Relaxed structures: Mg2La3Al7

One point defect at a time was put into Mg2La3Al7: Mg vacancy; La vacancy (20-fold site). The perfect cell has 48 atoms. Its lattice was held, and the atoms relaxed.

Mg2La3Al7 (R-3m), relaxed in r2SCAN:
{"group": "R-3m", "cell": {"a": 5.775, "c": 27.467}, "sites": [["Al", "3b", 0, 0, 0.5], ["Al", "18h", 0.0042, 0.5021, 0.9153], ["La", "3a", 0, 0, 0], ["La", "6c", 0, 0, 0.1411], ["Mg", "6c", 0, 0, 0.3346]]}

Mg2La3Al7 (R-3m), relaxed in PBEsol:
{"group": "R-3m", "cell": {"a": 5.734, "c": 27.278}, "sites": [["Al", "3b", 0, 0, 0.5], ["Al", "18h", 0.005, 0.5025, 0.9148], ["La", "3a", 0, 0, 0], ["La", "6c", 0, 0, 0.141], ["Mg", "6c", 0, 0, 0.3347]]}

A neutral Mg vacancy in Mg2La3Al7 (R-3m), 48-atom cell, relaxed in r2SCAN:
{"group": "R3m", "cell": {"a": 11.55, "c": 27.467}, "sites": [["Al", "3a", 0, 0, 0.4988], ["Al", "9b", 0.0824, 0.1647, 0.7521], ["Al", "9b", 0.0841, 0.1682, 0.5816], ["Al", "9b", 0.1612, 0.0806, 0.2516], ["Al", "9b", 0.1642, 0.0821, 0.4147], ["Al", "9b", 0.1676, 0.3352, 0.8342], ["Al", "18c", 0.0028, 0.2519, 0.0848], ["Al", "18c", 0.0849, 0.4154, 0.5817], ["La", "3a", 0, 0, 0.1412], ["La", "3a", 0, 0, 0.8583], ["La", "3a", 0, 0, 0.9998], ["La", "9b", 0.0014, 0.5007, 0.8592], ["La", "9b", 0.0028, 0.5014, 0.1408], ["La", "9b", 0.0126, 0.5063, 0.0001], ["Mg", "3a", 0, 0, 0.6655], ["Mg", "9b", 0.0024, 0.5012, 0.3347], ["Mg", "9b", 0.0051, 0.5025, 0.6651]]}

A neutral Mg vacancy in Mg2La3Al7 (R-3m), 48-atom cell, relaxed in PBEsol:
{"group": "R3m", "cell": {"a": 11.468, "c": 27.278}, "sites": [["Al", "3a", 0, 0, 0.9985], ["Al", "9b", 0.0822, 0.1645, 0.2527], ["Al", "9b", 0.0842, 0.1684, 0.0811], ["Al", "9b", 0.1609, 0.0804, 0.7516], ["Al", "9b", 0.1643, 0.0821, 0.9145], ["Al", "9b", 0.1678, 0.3357, 0.3342], ["Al", "18c", 0.0032, 0.2522, 0.5853], ["Al", "18c", 0.085, 0.4151, 0.0813], ["La", "3a", 0, 0, 0.3586], ["La", "3a", 0, 0, 0.4998], ["La", "3a", 0, 0, 0.6412], ["La", "9b", 0.0015, 0.5007, 0.3593], ["La", "9b", 0.003, 0.5015, 0.6407], ["La", "9b", 0.0126, 0.5063, 0.5001], ["Mg", "3a", 0, 0, 0.1655], ["Mg", "9b", 0.0027, 0.5013, 0.8348], ["Mg", "9b", 0.0053, 0.5027, 0.1651]]}

A neutral La vacancy (20-fold site) in Mg2La3Al7 (R-3m), 48-atom cell, relaxed in r2SCAN:
{"group": "R-3m", "cell": {"a": 11.55, "c": 27.467}, "sites": [["Al", "3b", 0, 0, 0.5], ["Al", "9d", 0, 0.5, 0.5], ["Al", "18h", 0.0822, 0.1643, 0.7513], ["Al", "18h", 0.0846, 0.1691, 0.5827], ["Al", "36i", 0.0026, 0.2584, 0.0861], ["La", "6c", 0, 0, 0.1336], ["La", "9e", 0, 0.5, 0], ["La", "18h", 0.0001, 0.5, 0.1424], ["Mg", "6c", 0, 0, 0.3343], ["Mg", "18h", 0.0204, 0.5102, 0.6652]]}

A neutral La vacancy (20-fold site) in Mg2La3Al7 (R-3m), 48-atom cell, relaxed in PBEsol:
{"group": "R-3m", "cell": {"a": 11.468, "c": 27.278}, "sites": [["Al", "3b", 0, 0, 0.5], ["Al", "9d", 0, 0.5, 0.5], ["Al", "18h", 0.0821, 0.1641, 0.7517], ["Al", "18h", 0.0846, 0.1692, 0.5824], ["Al", "36i", 0.0031, 0.2584, 0.0865], ["La", "6c", 0, 0, 0.1342], ["La", "9e", 0, 0.5, 0], ["La", "18h", 0.0002, 0.5001, 0.1422], ["Mg", "6c", 0, 0, 0.3343], ["Mg", "18h", 0.0208, 0.5104, 0.6652]]}
